Monoclinic Sr2Hg2P3 from first principles

This crystal was modelled from Sr2Zn2P3 (C2/m) by replacing Zn by Hg.

Method
Structure relaxed by r2SCAN in the program VASP. Relaxed separately: PBEsol (VASP) and the machine-learned potential MACE-MPA-0.

Computing times, on virtual CPUs of a shared Intel Xeon server
Method | k-points | One run
r2SCAN (VASP) | 8×8×8 | not given
r2SCAN (GPAW) | 8×8×8 | 56 min on 8 CPUs
PBEsol (VASP) | 8×8×8 | not given
MACE-MPA-0 | n/a | under 1 s on 1 CPU
One run is the wall time to compute the 14-atom cell from scratch, at fixed geometry with those k-points, plus any analysis of its bands, orbitals and charges, which differs between methods.

The formation energy's elemental references include orthorhombic P. The density of states is a broadened average over interpolated bands, and can be 20% or more from the value at the Fermi level itself.

Structure
{"space_group": "C2/m (No. 12)", "abc_angstrom": [16.572, 4.361, 12.141], "angles": [90, 127.62, 90], "sites": [["P", "4i", 0.8733, 0, 0.0279], ["P", "4i", 0.6597, 0, 0.3155], ["P", "4i", 0.4297, 0, 0.3896], ["Hg", "4i", 0.1243, 0, 0.1799], ["Hg", "4i", 0.456, 0, 0.1717], ["Sr", "4i", 0.1019, 0, 0.4473], ["Sr", "4i", 0.7777, 0, 0.1712]]}

Stability
At 0 K, MACE-MPA-0 finds no imaginary vibration in a supercell of 28 atoms.

Properties
Property | Method and value
Formation energy (eV/atom) | r2SCAN gives −0.711, PBEsol gives −0.640, MACE-MPA-0 gives −0.584
Volume per atom (Å³) | r2SCAN gives 24.82, PBEsol gives 23.84, MACE-MPA-0 gives 25.31
Bulk modulus (GPa) | MACE-MPA-0 gives 48
Density of states within 0.4 eV of E_F (states/eV per atom) | r2SCAN gives 0.05, PBEsol gives 0.06

It has no band gap in r2SCAN, and the states at the Fermi level are mainly P p.